IrRh2Ni5 (I4/mmm)

The starting structure is a calculated one from the Alexandria database (agm003466485).

VASP relaxed the cell in r2SCAN, with PBE PAW potentials (Ni, Rh_pv, Ir), a 450 eV cutoff, Gaussian smearing of 0.1 eV. That geometry also served for BEEF-vdW (VASP). A copy was also relaxed with PBEsol (VASP) and the machine-learned potential MACE-MPA-0.

Computing times, on virtual CPUs of a shared Intel Xeon server
Method | k-points | One run
r2SCAN (VASP) | 10×10×10 | not given
r2SCAN (GPAW) | 10×10×10 | 17 min on 8 CPUs
PBEsol (VASP) | 10×10×10 | not given
BEEF-vdW (VASP) | 10×10×10 | not given
MACE-MPA-0 | n/a | under 1 s on 1 CPU
PBEsol+DMFT (w2dynamics) | 8×8×8 | not given
One run is the wall time to compute the 8-atom cell from scratch, at fixed geometry with those k-points, plus any analysis of its bands, orbitals and charges, which differs between methods. DMFT's k-points and times are for primitive cells, which can have fewer atoms, and one run covers its bands and all the iterations of its loop.

r2SCAN tends to overstate a metal's moments. BEEF-vdW is a GGA with nonlocal correlation for dispersion forces, fitted with surface chemistry in mind. The density of states is a broadened average over interpolated bands, and can be 20% or more from the value at the Fermi level itself. Bulk IrRh2Ni5 was computed with parallel spins. At its relaxed geometry under PBEsol, one antiparallel start ends within 15 meV per magnetic atom, so the true order is left open. That test may not hold for r2SCAN, which finds much larger moments.

Property | Method and value
Formation energy (eV/atom) | r2SCAN gives 0.033, PBEsol gives 0.045, MACE-MPA-0 gives 0.040
Spin moment per atom (μB) | r2SCAN gives 0.78, PBEsol gives 0.36, BEEF-vdW gives 0.46
Volume per atom (Å³) | r2SCAN gives 12.10, PBEsol gives 11.76, MACE-MPA-0 gives 12.39
Bulk modulus (GPa) | MACE-MPA-0 gives 235
Density of states within 0.4 eV of E_F (states/eV per atom) | r2SCAN gives 1.21, PBEsol gives 1.67, BEEF-vdW gives 1.62

It has no band gap in r2SCAN, and the states at the Fermi level are mainly Ni d and Rh d. Dynamical mean-field theory (PBEsol+DMFT in w2dynamics; U = 8.5 eV and J = 0.93 eV on Ni d; U = 4.5 eV and J = 0.67 eV on Rh d) describes the paramagnet at 600 K. Such results depend on U and J. The paramagnet is a Fermi liquid. It has a mass enhancement of 1.7 and no large unscreened d moment.

At 0 K, MACE-MPA-0 finds no imaginary vibration in a supercell of 64 atoms. In r2SCAN it is unstable against its elements.

Tetragonal, I4/mmm (No. 139), with a = 5.177 Å, c = 7.222 Å
Ni 2a (0, 0, 0), 8f (1/4, 1/4, 1/4)
Rh 4c (0, 1/2, 0)
Ir 2b (0, 0, 1/2)